Relaxed structures: GaB2As3

Biaxial strain was applied to GaB2As3 in the (0001) plane. Positive strain is tensile. The atoms and the rest of the lattice relaxed, so that the only stress is the imposed one.

GaB2As3 (P63mc), -1% biaxial strain in the (0001) plane, relaxed in r2SCAN (VASP):
{"group": "P6_3mc", "cell": {"a": 3.529, "c": 18.053}, "sites": [["As", "2b", "1/3", "2/3", 0.1239], ["As", "2b", "1/3", "2/3", 0.4703], ["As", "2b", "1/3", "2/3", 0.7761], ["B", "2b", "1/3", "2/3", 0.0075], ["B", "2b", "1/3", "2/3", 0.6612], ["Ga", "2b", "1/3", "2/3", 0.3359]]}

GaB2As3 (P63mc), -1% biaxial strain in the (0001) plane, relaxed in PBEsol (VASP):
{"group": "P6_3mc", "cell": {"a": 3.512, "c": 18.055}, "sites": [["As", "2b", "1/3", "2/3", 0.1237], ["As", "2b", "1/3", "2/3", 0.4711], ["As", "2b", "1/3", "2/3", 0.7752], ["B", "2b", "1/3", "2/3", 0.0077], ["B", "2b", "1/3", "2/3", 0.6605], ["Ga", "2b", "1/3", "2/3", 0.3368]]}

GaB2As3 (P63mc), -0.5% biaxial strain in the (0001) plane, relaxed in r2SCAN (VASP):
{"group": "P6_3mc", "cell": {"a": 3.547, "c": 18.033}, "sites": [["As", "2b", "1/3", "2/3", 0.124], ["As", "2b", "1/3", "2/3", 0.4703], ["As", "2b", "1/3", "2/3", 0.7764], ["B", "2b", "1/3", "2/3", 0.0075], ["B", "2b", "1/3", "2/3", 0.6612], ["Ga", "2b", "1/3", "2/3", 0.3356]]}

GaB2As3 (P63mc), -0.5% biaxial strain in the (0001) plane, relaxed in PBEsol (VASP):
{"group": "P6_3mc", "cell": {"a": 3.529, "c": 18.027}, "sites": [["As", "2b", "1/3", "2/3", 0.1238], ["As", "2b", "1/3", "2/3", 0.471], ["As", "2b", "1/3", "2/3", 0.7755], ["B", "2b", "1/3", "2/3", 0.0075], ["B", "2b", "1/3", "2/3", 0.6606], ["Ga", "2b", "1/3", "2/3", 0.3365]]}

GaB2As3 (P63mc), +0.5% biaxial strain in the (0001) plane, relaxed in r2SCAN (VASP):
{"group": "P6_3mc", "cell": {"a": 3.582, "c": 17.994}, "sites": [["As", "2b", "1/3", "2/3", 0.1241], ["As", "2b", "1/3", "2/3", 0.4702], ["As", "2b", "1/3", "2/3", 0.7769], ["B", "2b", "1/3", "2/3", 0.0073], ["B", "2b", "1/3", "2/3", 0.6614], ["Ga", "2b", "1/3", "2/3", 0.3351]]}

GaB2As3 (P63mc), +0.5% biaxial strain in the (0001) plane, relaxed in PBEsol (VASP):
{"group": "P6_3mc", "cell": {"a": 3.565, "c": 17.976}, "sites": [["As", "2b", "1/3", "2/3", 0.124], ["As", "2b", "1/3", "2/3", 0.4709], ["As", "2b", "1/3", "2/3", 0.7761], ["B", "2b", "1/3", "2/3", 0.0073], ["B", "2b", "1/3", "2/3", 0.6607], ["Ga", "2b", "1/3", "2/3", 0.3359]]}

GaB2As3 (P63mc), +1% biaxial strain in the (0001) plane, relaxed in r2SCAN (VASP):
{"group": "P6_3mc", "cell": {"a": 3.6, "c": 17.975}, "sites": [["As", "2b", "1/3", "2/3", 0.1242], ["As", "2b", "1/3", "2/3", 0.4702], ["As", "2b", "1/3", "2/3", 0.7772], ["B", "2b", "1/3", "2/3", 0.0072], ["B", "2b", "1/3", "2/3", 0.6614], ["Ga", "2b", "1/3", "2/3", 0.3348]]}

GaB2As3 (P63mc), +1% biaxial strain in the (0001) plane, relaxed in PBEsol (VASP):
{"group": "P6_3mc", "cell": {"a": 3.583, "c": 17.952}, "sites": [["As", "2b", "1/3", "2/3", 0.1241], ["As", "2b", "1/3", "2/3", 0.4708], ["As", "2b", "1/3", "2/3", 0.7764], ["B", "2b", "1/3", "2/3", 0.0072], ["B", "2b", "1/3", "2/3", 0.6608], ["Ga", "2b", "1/3", "2/3", 0.3356]]}

GaB2As3 (P63mc), +1% biaxial strain in the (0001) plane, other dimensions held, relaxed in r2SCAN (VASP):
{"group": "P6_3mc", "cell": {"a": 3.6, "c": 18.014}, "sites": [["As", "2b", "1/3", "2/3", 0.1242], ["As", "2b", "1/3", "2/3", 0.4702], ["As", "2b", "1/3", "2/3", 0.7771], ["B", "2b", "1/3", "2/3", 0.0073], ["B", "2b", "1/3", "2/3", 0.6615], ["Ga", "2b", "1/3", "2/3", 0.3348]]}

GaB2As3 (P63mc), +1% biaxial strain in the (0001) plane, other dimensions held, relaxed in PBEsol (VASP):
{"group": "P6_3mc", "cell": {"a": 3.583, "c": 18.001}, "sites": [["As", "2b", "1/3", "2/3", 0.1241], ["As", "2b", "1/3", "2/3", 0.4708], ["As", "2b", "1/3", "2/3", 0.7763], ["B", "2b", "1/3", "2/3", 0.0073], ["B", "2b", "1/3", "2/3", 0.6608], ["Ga", "2b", "1/3", "2/3", 0.3356]]}
